Relaxed structures: CdMgSSe

Biaxial strain was applied to CdMgSSe in the (0001) plane. Positive strain is tensile. Indices refer to the conventional cell of the ordered crystal (P3m1). The atoms and the rest of the lattice relaxed, so that the only stress is the imposed one.

CdMgSSe (P3m1), -0.75% biaxial strain in the (0001) plane, relaxed in PBE (VASP):
{"group": "P3m1", "cell": {"a": 4.195, "c": 6.877}, "sites": [["Cd", "1c", "2/3", "1/3", 0.9932], ["Mg", "1a", 0, 0, 0.5091], ["S", "1a", 0, 0, 0.8671], ["Se", "1c", "2/3", "1/3", 0.3824]]}

CdMgSSe (P3m1), +0.75% biaxial strain in the (0001) plane, relaxed in PBE (VASP):
{"group": "P3m1", "cell": {"a": 4.259, "c": 6.788}, "sites": [["Cd", "1c", "2/3", "1/3", 0.9898], ["Mg", "1a", 0, 0, 0.5066], ["S", "1a", 0, 0, 0.8698], ["Se", "1c", "2/3", "1/3", 0.3854]]}

CdMgSSe (P3m1), +1.5% biaxial strain in the (0001) plane, relaxed in PBE (VASP):
{"group": "P3m1", "cell": {"a": 4.29, "c": 6.743}, "sites": [["Cd", "1c", "2/3", "1/3", 0.9882], ["Mg", "1a", 0, 0, 0.5054], ["S", "1a", 0, 0, 0.8712], ["Se", "1c", "2/3", "1/3", 0.3869]]}

CdMgSSe (P3m1), +1.5% biaxial strain in the (0001) plane, other dimensions held, relaxed in PBE (VASP):
{"group": "P3m1", "cell": {"a": 4.29, "c": 6.833}, "sites": [["Cd", "1c", "2/3", "1/3", 0.9898], ["Mg", "1a", 0, 0, 0.5068], ["S", "1a", 0, 0, 0.8698], ["Se", "1c", "2/3", "1/3", 0.3853]]}
